Crystal record: Cu2CdIn2Se5 (Cm)

The starting structure is a calculated one, made by putting other elements into a structure from the Materials Project or the Crystallography Open Database and relaxing it with the learned potential PET-OMat.

Method
Our DFT code relaxed the cell in r2SCAN, with our DFT code's soft PAW datasets, plane waves to 500 eV, Gaussian smearing of 0.02 eV. That geometry also served for the hybrid HSE06 (our DFT code). A copy was also relaxed with PBEsol (our DFT code).

Computing times, on virtual CPUs of a shared AMD EPYC server
Method | k-points | One run
r2SCAN (our DFT code) | 6×4×6 | 2 min on 4 CPUs
r2SCAN (VASP) | 6×4×6 | not given
PBEsol (our DFT code) | 6×4×6 | 1.8 min on 2 CPUs
HSE12 (our DFT code) | 4×3×4 | 3.4 min on 2 CPUs
HSE06 (our DFT code) | 4×3×4 | 3.9 min on 2 CPUs
One run is the wall time to compute the 10-atom cell from scratch, at fixed geometry with those k-points, plus any analysis of its bands, orbitals and charges, which differs between methods. Semilocal runs correct the energies, forces and stresses of HSE12 (our DFT code) and HSE06 (our DFT code) for a coarse k-mesh, and a single run's time leaves them out.

The HSE06 k-mesh is coarse, which can put its gap about 0.1 eV off.

Properties
Property | Method and value
Band gap (eV) | r2SCAN gives 0.00, HSE06 gives 0.58, PBEsol gives 0.00
Formation energy (eV/atom) | r2SCAN gives −0.587, PBEsol gives −0.428
Volume per atom (Å³) | r2SCAN gives 25.40, PBEsol gives 24.85
Bulk modulus (GPa) | PBEsol gives 60
Harmonic-mean electron mass (m_e) | HSE06 gives 0.076
Harmonic-mean hole mass (m_e) | HSE06 gives 0.26

It has no band gap in r2SCAN. The hybrid HSE12 in our DFT code disagrees on the band gap, giving 0.91 eV.

Stability
At 0 K, PBEsol finds no imaginary vibration at the zone centre.

Structure
The crystal is monoclinic (Cm). Its primitive cell in POSCAR format:
Cu2CdIn2Se5
1.0
0 4.1614 0
-1.5783 0 5.6398
10.8231 -2.0807 0.0008
Cu Se Cd In
2 5 1 2
Direct
0.0002 0.998 0.0005
0.8088 0.7988 0.6175
0.9048 0.6639 0.8097
0.7121 0.4643 0.4241
0.5014 0.206 0.0027
0.3054 0.0089 0.6108
0.0974 0.8597 0.1947
0.5995 0.5815 0.1989
0.4051 0.3891 0.8102
0.2063 0.181 0.4126